Relaxed structures: YCuO2

In YCuO2, every Y atom was replaced by Lu or Bi. Each began in the structure of YCuO2, and the atoms and the lattice relaxed within its symmetry.

YCuO2 (P63/mmc), relaxed in r2SCAN (our DFT code):
{"group": "P6_3/mmc", "cell": {"a": 3.533, "c": 11.33}, "sites": [["Cu", "2c", "1/3", "2/3", 0.25], ["O", "4f", "1/3", "2/3", 0.0904], ["Y", "2a", 0, 0, 0]]}

YCuO2 (P63/mmc), relaxed in AM05 (VASP):
{"group": "P6_3/mmc", "cell": {"a": 3.518, "c": 11.299}, "sites": [["Cu", "2c", "1/3", "2/3", 0.25], ["O", "4f", "1/3", "2/3", 0.09], ["Y", "2a", 0, 0, 0]]}

YCuO2 (P63/mmc), relaxed in TM (VASP):
{"group": "P6_3/mmc", "cell": {"a": 3.521, "c": 11.416}, "sites": [["Cu", "2c", "1/3", "2/3", 0.25], ["O", "4f", "1/3", "2/3", 0.0901], ["Y", "2a", 0, 0, 0]]}

LuCuO2 (P63/mmc), relaxed in PBEsol (our DFT code):
{"group": "P6_3/mmc", "cell": {"a": 3.417, "c": 11.312}, "sites": [["Cu", "2c", "1/3", "2/3", 0.25], ["Lu", "2a", 0, 0, 0], ["O", "4f", "1/3", "2/3", 0.0904]]}

LuCuO2 (P63/mmc), relaxed in AM05 (VASP):
{"group": "P6_3/mmc", "cell": {"a": 3.427, "c": 11.359}, "sites": [["Cu", "2c", "1/3", "2/3", 0.25], ["Lu", "2a", 0, 0, 0], ["O", "4f", "1/3", "2/3", 0.0904]]}

LuCuO2 (P63/mmc), relaxed in TM (VASP):
{"group": "P6_3/mmc", "cell": {"a": 3.427, "c": 11.494}, "sites": [["Cu", "2c", "1/3", "2/3", 0.25], ["Lu", "2a", 0, 0, 0], ["O", "4f", "1/3", "2/3", 0.0906]]}

BiCuO2 (P63/mmc), unstable to distortion according to a learned potential, relaxed in r2SCAN (our DFT code):
{"group": "P6_3/mmc", "cell": {"a": 3.721, "c": 11.481}, "sites": [["Bi", "2a", 0, 0, 0], ["Cu", "2c", "1/3", "2/3", 0.25], ["O", "4f", "1/3", "2/3", 0.0931]]}

BiCuO2 (P63/mmc), unstable to distortion according to a learned potential, relaxed in PBEsol (our DFT code):
{"group": "P6_3/mmc", "cell": {"a": 3.712, "c": 11.441}, "sites": [["Bi", "2a", 0, 0, 0], ["Cu", "2c", "1/3", "2/3", 0.25], ["O", "4f", "1/3", "2/3", 0.0933]]}

BiCuO2 (P63/mmc), unstable to distortion according to a learned potential, relaxed in AM05 (VASP):
{"group": "P6_3/mmc", "cell": {"a": 3.709, "c": 11.511}, "sites": [["Bi", "2a", 0, 0, 0], ["Cu", "2c", "1/3", "2/3", 0.25], ["O", "4f", "1/3", "2/3", 0.0935]]}

BiCuO2 (P63/mmc), unstable to distortion according to a learned potential, relaxed in TM (VASP):
{"group": "P6_3/mmc", "cell": {"a": 3.71, "c": 11.579}, "sites": [["Bi", "2a", 0, 0, 0], ["Cu", "2c", "1/3", "2/3", 0.25], ["O", "4f", "1/3", "2/3", 0.0929]]}

BiCuO2 (P63/mmc), held on the lattice of YCuO2, relaxed in r2SCAN (our DFT code):
{"group": "P6_3/mmc", "cell": {"a": 3.533, "c": 11.33}, "sites": [["Bi", "2a", 0, 0, 0], ["Cu", "2c", "1/3", "2/3", 0.25], ["O", "4f", "1/3", "2/3", 0.0952]]}

BiCuO2 (P63/mmc), held on the lattice of YCuO2, relaxed in PBEsol (our DFT code):
{"group": "P6_3/mmc", "cell": {"a": 3.515, "c": 11.253}, "sites": [["Bi", "2a", 0, 0, 0], ["Cu", "2c", "1/3", "2/3", 0.25], ["O", "4f", "1/3", "2/3", 0.0952]]}

BiCuO2 (P63/mmc), held on the lattice of YCuO2, relaxed in AM05 (VASP):
{"group": "P6_3/mmc", "cell": {"a": 3.518, "c": 11.299}, "sites": [["Bi", "2a", 0, 0, 0], ["Cu", "2c", "1/3", "2/3", 0.25], ["O", "4f", "1/3", "2/3", 0.0953]]}

BiCuO2 (P63/mmc), held on the lattice of YCuO2, relaxed in TM (VASP):
{"group": "P6_3/mmc", "cell": {"a": 3.522, "c": 11.415}, "sites": [["Bi", "2a", 0, 0, 0], ["Cu", "2c", "1/3", "2/3", 0.25], ["O", "4f", "1/3", "2/3", 0.0952]]}
